Relaxed structures: MgLaAu2Zn2

In MgLaAu2Zn2, every La atom was replaced by Sr, Y or Lu. Each began in the structure of MgLaAu2Zn2, and the atoms and the lattice relaxed within its symmetry.

MgLaAu2Zn2 (P-3m1), relaxed in LDA (VASP):
{"group": "P-3m1", "cell": {"a": 4.439, "c": 6.792}, "sites": [["Au", "2d", "1/3", "2/3", 0.2894], ["La", "1a", 0, 0, 0], ["Mg", "1b", 0, 0, 0.5], ["Zn", "2d", "1/3", "2/3", 0.6968]]}

MgLaAu2Zn2 (P-3m1), relaxed in revTPSS (VASP):
{"group": "P-3m1", "cell": {"a": 4.489, "c": 6.809}, "sites": [["Au", "2d", "1/3", "2/3", 0.2912], ["La", "1a", 0, 0, 0], ["Mg", "1b", 0, 0, 0.5], ["Zn", "2d", "1/3", "2/3", 0.6993]]}

MgLaAu2Zn2 (P-3m1), relaxed in SCAN+rVV10 (VASP):
{"group": "P-3m1", "cell": {"a": 4.418, "c": 7.048}, "sites": [["Au", "2d", "1/3", "2/3", 0.2886], ["La", "1a", 0, 0, 0], ["Mg", "1b", 0, 0, 0.5], ["Zn", "2d", "1/3", "2/3", 0.6807]]}

MgLaAu2Zn2 (P-3m1), relaxed in vdW-DF-C09 (SIESTA):
{"group": "P-3m1", "cell": {"a": 4.485, "c": 6.734}, "sites": [["Au", "2d", "1/3", "2/3", 0.2895], ["La", "1a", 0, 0, 0], ["Mg", "1b", 0, 0, 0.5], ["Zn", "2d", "1/3", "2/3", 0.7031]]}

MgSrAu2Zn2 (P-3m1), relaxed in PBEsol (our DFT code):
{"group": "P-3m1", "cell": {"a": 4.467, "c": 7.147}, "sites": [["Au", "2d", "1/3", "2/3", 0.3037], ["Mg", "1b", 0, 0, 0.5], ["Sr", "1a", 0, 0, 0], ["Zn", "2d", "1/3", "2/3", 0.6893]]}

MgSrAu2Zn2 (P-3m1), relaxed in LDA (VASP):
{"group": "P-3m1", "cell": {"a": 4.422, "c": 7.047}, "sites": [["Au", "2d", "1/3", "2/3", 0.3036], ["Mg", "1b", 0, 0, 0.5], ["Sr", "1a", 0, 0, 0], ["Zn", "2d", "1/3", "2/3", 0.6902]]}

MgSrAu2Zn2 (P-3m1), relaxed in revTPSS (VASP):
{"group": "P-3m1", "cell": {"a": 4.473, "c": 7.11}, "sites": [["Au", "2d", "1/3", "2/3", 0.3053], ["Mg", "1b", 0, 0, 0.5], ["Sr", "1a", 0, 0, 0], ["Zn", "2d", "1/3", "2/3", 0.6899]]}

MgSrAu2Zn2 (P-3m1), relaxed in SCAN+rVV10 (VASP):
{"group": "P-3m1", "cell": {"a": 4.43, "c": 7.165}, "sites": [["Au", "2d", "1/3", "2/3", 0.3058], ["Mg", "1b", 0, 0, 0.5], ["Sr", "1a", 0, 0, 0], ["Zn", "2d", "1/3", "2/3", 0.688]]}

MgSrAu2Zn2 (P-3m1), relaxed in vdW-DF-C09 (SIESTA):
{"group": "P-3m1", "cell": {"a": 4.463, "c": 7.03}, "sites": [["Au", "2d", "1/3", "2/3", 0.3057], ["Mg", "1b", 0, 0, 0.5], ["Sr", "1a", 0, 0, 0], ["Zn", "2d", "1/3", "2/3", 0.6946]]}

MgYAu2Zn2 (P-3m1), relaxed in PBEsol (our DFT code):
{"group": "P-3m1", "cell": {"a": 4.451, "c": 6.451}, "sites": [["Au", "2d", "1/3", "2/3", 0.2694], ["Mg", "1b", 0, 0, 0.5], ["Y", "1a", 0, 0, 0], ["Zn", "2d", "1/3", "2/3", 0.7137]]}

MgYAu2Zn2 (P-3m1), relaxed in LDA (VASP):
{"group": "P-3m1", "cell": {"a": 4.41, "c": 6.374}, "sites": [["Au", "2d", "1/3", "2/3", 0.27], ["Mg", "1b", 0, 0, 0.5], ["Y", "1a", 0, 0, 0], ["Zn", "2d", "1/3", "2/3", 0.7134]]}

MgYAu2Zn2 (P-3m1), relaxed in revTPSS (VASP):
{"group": "P-3m1", "cell": {"a": 4.458, "c": 6.403}, "sites": [["Au", "2d", "1/3", "2/3", 0.2711], ["Mg", "1b", 0, 0, 0.5], ["Y", "1a", 0, 0, 0], ["Zn", "2d", "1/3", "2/3", 0.7143]]}

MgYAu2Zn2 (P-3m1), relaxed in SCAN+rVV10 (VASP):
{"group": "P-3m1", "cell": {"a": 4.408, "c": 6.521}, "sites": [["Au", "2d", "1/3", "2/3", 0.2719], ["Mg", "1b", 0, 0, 0.5], ["Y", "1a", 0, 0, 0], ["Zn", "2d", "1/3", "2/3", 0.7068]]}

MgYAu2Zn2 (P-3m1), relaxed in vdW-DF-C09 (SIESTA):
{"group": "P-3m1", "cell": {"a": 4.45, "c": 6.368}, "sites": [["Au", "2d", "1/3", "2/3", 0.2709], ["Mg", "1b", 0, 0, 0.5], ["Y", "1a", 0, 0, 0], ["Zn", "2d", "1/3", "2/3", 0.7174]]}

MgLuAu2Zn2 (P-3m1), relaxed in LDA (VASP):
{"group": "P-3m1", "cell": {"a": 4.404, "c": 6.204}, "sites": [["Au", "2d", "1/3", "2/3", 0.2605], ["Lu", "1a", 0, 0, 0], ["Mg", "1b", 0, 0, 0.5], ["Zn", "2d", "1/3", "2/3", 0.7227]]}

MgLuAu2Zn2 (P-3m1), relaxed in revTPSS (VASP):
{"group": "P-3m1", "cell": {"a": 4.411, "c": 6.075}, "sites": [["Au", "2d", "1/3", "2/3", 0.2603], ["Lu", "1a", 0, 0, 0], ["Mg", "1b", 0, 0, 0.5], ["Zn", "2d", "1/3", "2/3", 0.727]]}

MgLuAu2Zn2 (P-3m1), relaxed in vdW-DF-C09 (SIESTA):
{"group": "P-3m1", "cell": {"a": 4.448, "c": 6.179}, "sites": [["Au", "2d", "1/3", "2/3", 0.2608], ["Lu", "1a", 0, 0, 0], ["Mg", "1b", 0, 0, 0.5], ["Zn", "2d", "1/3", "2/3", 0.7301]]}

MgLuAu2Zn2 (P-3m1), held on the lattice of MgLaAu2Zn2, relaxed in r2SCAN (our DFT code):
{"group": "P-3m1", "cell": {"a": 4.485, "c": 7.053}, "sites": [["Au", "2d", "1/3", "2/3", 0.2538], ["Lu", "1a", 0, 0, 0], ["Mg", "1b", 0, 0, 0.5], ["Zn", "2d", "1/3", "2/3", 0.7252]]}

MgLuAu2Zn2 (P-3m1), held on the lattice of MgLaAu2Zn2, relaxed in PBEsol (our DFT code):
{"group": "P-3m1", "cell": {"a": 4.481, "c": 6.862}, "sites": [["Au", "2d", "1/3", "2/3", 0.2548], ["Lu", "1a", 0, 0, 0], ["Mg", "1b", 0, 0, 0.5], ["Zn", "2d", "1/3", "2/3", 0.7264]]}

MgLuAu2Zn2 (P-3m1), held on the lattice of MgLaAu2Zn2, relaxed in LDA (VASP):
{"group": "P-3m1", "cell": {"a": 4.44, "c": 6.791}, "sites": [["Au", "2d", "1/3", "2/3", 0.2562], ["Lu", "1a", 0, 0, 0], ["Mg", "1b", 0, 0, 0.5], ["Zn", "2d", "1/3", "2/3", 0.7251]]}

MgLuAu2Zn2 (P-3m1), held on the lattice of MgLaAu2Zn2, relaxed in revTPSS (VASP):
{"group": "P-3m1", "cell": {"a": 4.489, "c": 6.809}, "sites": [["Au", "2d", "1/3", "2/3", 0.2577], ["Lu", "1a", 0, 0, 0], ["Mg", "1b", 0, 0, 0.5], ["Zn", "2d", "1/3", "2/3", 0.7231]]}

MgLuAu2Zn2 (P-3m1), held on the lattice of MgLaAu2Zn2, relaxed in SCAN+rVV10 (VASP):
{"group": "P-3m1", "cell": {"a": 4.425, "c": 7.02}, "sites": [["Au", "2d", "1/3", "2/3", 0.2539], ["Lu", "1a", 0, 0, 0], ["Mg", "1b", 0, 0, 0.5], ["Zn", "2d", "1/3", "2/3", 0.7262]]}

MgLuAu2Zn2 (P-3m1), held on the lattice of MgLaAu2Zn2, relaxed in vdW-DF-C09 (SIESTA):
{"group": "P-3m1", "cell": {"a": 4.485, "c": 6.732}, "sites": [["Au", "2d", "1/3", "2/3", 0.2617], ["Lu", "1a", 0, 0, 0], ["Mg", "1b", 0, 0, 0.5], ["Zn", "2d", "1/3", "2/3", 0.7202]]}
